Relaxed structures: YbPd3B2

In YbPd3B2, every Pd atom was replaced by Ru or Pt. Each began in the structure of YbPd3B2, and the atoms and the lattice relaxed within its symmetry.

YbPd3B2 (P6/mmm), unstable to distortion according to a learned potential, relaxed in PBEsol (ABINIT) (doubtful: two programs disagree under PBEsol):
{"group": "P6/mmm", "cell": {"a": 5.397, "c": 3.223}, "sites": [["B", "2c", "1/3", "2/3", 0], ["Pd", "3g", 0, 0.5, 0.5], ["Yb", "1a", 0, 0, 0]]}

YbPd3B2 (P6/mmm), unstable to distortion according to a learned potential, relaxed in r2SCAN-L (VASP):
{"group": "P6/mmm", "cell": {"a": 5.424, "c": 3.249}, "sites": [["B", "2c", "1/3", "2/3", 0], ["Pd", "3g", 0, 0.5, 0.5], ["Yb", "1a", 0, 0, 0]]}

YbPd3B2 (P6/mmm), unstable to distortion according to a learned potential, relaxed in TPSS (VASP):
{"group": "P6/mmm", "cell": {"a": 5.406, "c": 3.225}, "sites": [["B", "2c", "1/3", "2/3", 0], ["Pd", "3g", 0, 0.5, 0.5], ["Yb", "1a", 0, 0, 0]]}

YbRu3B2 (P6/mmm), relaxed in r2SCAN (VASP) (doubtful: two programs disagree under PBEsol):
{"group": "P6/mmm", "cell": {"a": 5.513, "c": 2.934}, "sites": [["B", "2c", "1/3", "2/3", 0], ["Ru", "3g", 0, 0.5, 0.5], ["Yb", "1a", 0, 0, 0]]}

YbRu3B2 (P6/mmm), relaxed in PBEsol (ABINIT) (doubtful: two programs disagree under PBEsol):
{"group": "P6/mmm", "cell": {"a": 5.47, "c": 2.968}, "sites": [["B", "2c", "1/3", "2/3", 0], ["Ru", "3g", 0, 0.5, 0.5], ["Yb", "1a", 0, 0, 0]]}

YbRu3B2 (P6/mmm), relaxed in r2SCAN-L (VASP):
{"group": "P6/mmm", "cell": {"a": 5.533, "c": 2.953}, "sites": [["B", "2c", "1/3", "2/3", 0], ["Ru", "3g", 0, 0.5, 0.5], ["Yb", "1a", 0, 0, 0]]}

YbRu3B2 (P6/mmm), relaxed in TPSS (VASP):
{"group": "P6/mmm", "cell": {"a": 5.525, "c": 2.933}, "sites": [["B", "2c", "1/3", "2/3", 0], ["Ru", "3g", 0, 0.5, 0.5], ["Yb", "1a", 0, 0, 0]]}

YbPt3B2 (P6/mmm), unstable to distortion according to a learned potential, relaxed in PBEsol (ABINIT) (doubtful: two programs disagree under PBEsol):
{"group": "P6/mmm", "cell": {"a": 5.402, "c": 3.294}, "sites": [["B", "2c", "1/3", "2/3", 0], ["Pt", "3g", 0, 0.5, 0.5], ["Yb", "1a", 0, 0, 0]]}

YbPt3B2 (P6/mmm), unstable to distortion according to a learned potential, relaxed in r2SCAN-L (VASP):
{"group": "P6/mmm", "cell": {"a": 5.433, "c": 3.293}, "sites": [["B", "2c", "1/3", "2/3", 0], ["Pt", "3g", 0, 0.5, 0.5], ["Yb", "1a", 0, 0, 0]]}

YbPt3B2 (P6/mmm), unstable to distortion according to a learned potential, relaxed in TPSS (VASP):
{"group": "P6/mmm", "cell": {"a": 5.408, "c": 3.273}, "sites": [["B", "2c", "1/3", "2/3", 0], ["Pt", "3g", 0, 0.5, 0.5], ["Yb", "1a", 0, 0, 0]]}
